Relaxed structures: Rb2NaAsF6

In Rb2NaAsF6, every Na atom was replaced by Li or Ag. Each began in the structure of Rb2NaAsF6, and the atoms and the lattice relaxed within its symmetry.

Rb2NaAsF6 (Fm-3m), relaxed in N12 (VASP):
{"group": "Fm-3m", "cell": {"a": 8.636}, "sites": [["As", "4b", 0, 0, 0.5], ["F", "24e", 0, 0, 0.2639], ["Na", "4a", 0, 0, 0], ["Rb", "8c", 0.25, 0.25, 0.25]]}

Rb2NaAsF6 (Fm-3m), relaxed in r2SCAN+D3(BJ)-ATM (our DFT code):
{"group": "Fm-3m", "cell": {"a": 8.594}, "sites": [["As", "4b", 0, 0, 0.5], ["F", "24e", 0, 0, 0.2611], ["Na", "4a", 0, 0, 0], ["Rb", "8c", 0.25, 0.25, 0.25]]}

Rb2LiAsF6 (Fm-3m), unstable to distortion according to a learned potential, relaxed in r2SCAN (our DFT code):
{"group": "Fm-3m", "cell": {"a": 8.355}, "sites": [["As", "4b", 0, 0, 0.5], ["F", "24e", 0, 0, 0.2527], ["Li", "4a", 0, 0, 0], ["Rb", "8c", 0.25, 0.25, 0.25]]}

Rb2LiAsF6 (Fm-3m), unstable to distortion according to a learned potential, relaxed in N12 (VASP):
{"group": "Fm-3m", "cell": {"a": 8.34}, "sites": [["As", "4b", 0, 0, 0.5], ["F", "24e", 0, 0, 0.2544], ["Li", "4a", 0, 0, 0], ["Rb", "8c", 0.25, 0.25, 0.25]]}

Rb2LiAsF6 (Fm-3m), unstable to distortion according to a learned potential, relaxed in r2SCAN+D3(BJ)-ATM (our DFT code):
{"group": "Fm-3m", "cell": {"a": 8.32}, "sites": [["As", "4b", 0, 0, 0.5], ["F", "24e", 0, 0, 0.252], ["Li", "4a", 0, 0, 0], ["Rb", "8c", 0.25, 0.25, 0.25]]}

Rb2AgAsF6 (Fm-3m), unstable to distortion according to a learned potential, relaxed in r2SCAN (our DFT code):
{"group": "Fm-3m", "cell": {"a": 8.865}, "sites": [["Ag", "4a", 0, 0, 0], ["As", "4b", 0, 0, 0.5], ["F", "24e", 0, 0, 0.2692], ["Rb", "8c", 0.25, 0.25, 0.25]]}

Rb2AgAsF6 (Fm-3m), unstable to distortion according to a learned potential, relaxed in PBEsol (our DFT code):
{"group": "Fm-3m", "cell": {"a": 8.847}, "sites": [["Ag", "4a", 0, 0, 0], ["As", "4b", 0, 0, 0.5], ["F", "24e", 0, 0, 0.2689], ["Rb", "8c", 0.25, 0.25, 0.25]]}

Rb2AgAsF6 (Fm-3m), unstable to distortion according to a learned potential, relaxed in N12 (VASP):
{"group": "Fm-3m", "cell": {"a": 8.852}, "sites": [["Ag", "4a", 0, 0, 0], ["As", "4b", 0, 0, 0.5], ["F", "24e", 0, 0, 0.2705], ["Rb", "8c", 0.25, 0.25, 0.25]]}

Rb2AgAsF6 (Fm-3m), unstable to distortion according to a learned potential, relaxed in r2SCAN+D3(BJ)-ATM (our DFT code):
{"group": "Fm-3m", "cell": {"a": 8.836}, "sites": [["Ag", "4a", 0, 0, 0], ["As", "4b", 0, 0, 0.5], ["F", "24e", 0, 0, 0.2688], ["Rb", "8c", 0.25, 0.25, 0.25]]}

Rb2AgAsF6 (Fm-3m), held on the lattice of Rb2NaAsF6, relaxed in r2SCAN (our DFT code):
{"group": "Fm-3m", "cell": {"a": 8.629}, "sites": [["Ag", "4a", 0, 0, 0], ["As", "4b", 0, 0, 0.5], ["F", "24e", 0, 0, 0.2662], ["Rb", "8c", 0.25, 0.25, 0.25]]}

Rb2AgAsF6 (Fm-3m), held on the lattice of Rb2NaAsF6, relaxed in PBEsol (our DFT code):
{"group": "Fm-3m", "cell": {"a": 8.649}, "sites": [["Ag", "4a", 0, 0, 0], ["As", "4b", 0, 0, 0.5], ["F", "24e", 0, 0, 0.2662], ["Rb", "8c", 0.25, 0.25, 0.25]]}

Rb2AgAsF6 (Fm-3m), held on the lattice of Rb2NaAsF6, relaxed in N12 (VASP):
{"group": "Fm-3m", "cell": {"a": 8.636}, "sites": [["Ag", "4a", 0, 0, 0], ["As", "4b", 0, 0, 0.5], ["F", "24e", 0, 0, 0.2675], ["Rb", "8c", 0.25, 0.25, 0.25]]}

Rb2AgAsF6 (Fm-3m), held on the lattice of Rb2NaAsF6, relaxed in r2SCAN+D3(BJ)-ATM (our DFT code):
{"group": "Fm-3m", "cell": {"a": 8.595}, "sites": [["Ag", "4a", 0, 0, 0], ["As", "4b", 0, 0, 0.5], ["F", "24e", 0, 0, 0.2659], ["Rb", "8c", 0.25, 0.25, 0.25]]}
